Relaxed structures: SrAgF4

In SrAgF4, a fraction x of the Ag atoms was replaced by Cu. Every composition used one cell of 12 atoms with 2 of these sites, and the atoms and the lattice relaxed.

SrAgF4 (I4/mcm), relaxed in HSEsol:
{"group": "I4/mcm", "cell": {"a": 5.735, "c": 10.991}, "sites": [["Ag", "4d", 0, 0.5, 0], ["F", "16l", 0.1842, 0.3158, 0.3694], ["Sr", "4a", 0, 0, 0.25]]}

Sr2CuAgF8 (Fmmm), spin-polarized, relaxed in PBEsol (doubtful: two programs disagree under PBEsol):
{"group": "Fmmm", "cell": {"a": 7.992, "b": 8.186, "c": 10.786}, "sites": [["Ag", "4b", 0, 0, 0.5], ["Cu", "4a", 0, 0, 0], ["F", "16m", 0, 0.1845, 0.3692], ["F", "16n", 0.1706, 0, 0.1236], ["Sr", "8f", 0.25, 0.25, 0.25]]}

Sr2CuAgF8 (Fmmm), spin-polarized, relaxed in HSE06:
{"group": "Fmmm", "cell": {"a": 8.042, "b": 8.234, "c": 10.918}, "sites": [["Ag", "4b", 0, 0, 0.5], ["Cu", "4a", 0, 0, 0], ["F", "16m", 0, 0.1827, 0.37], ["F", "16n", 0.1699, 0, 0.1227], ["Sr", "8f", 0.25, 0.25, 0.25]]}

Sr2CuAgF8 (Fmmm), spin-polarized, relaxed in HSEsol:
{"group": "Fmmm", "cell": {"a": 7.933, "b": 8.105, "c": 10.784}, "sites": [["Ag", "4b", 0, 0, 0.5], ["Cu", "4a", 0, 0, 0], ["F", "16m", 0, 0.1845, 0.3704], ["F", "16n", 0.1709, 0, 0.1227], ["Sr", "8f", 0.25, 0.25, 0.25]]}
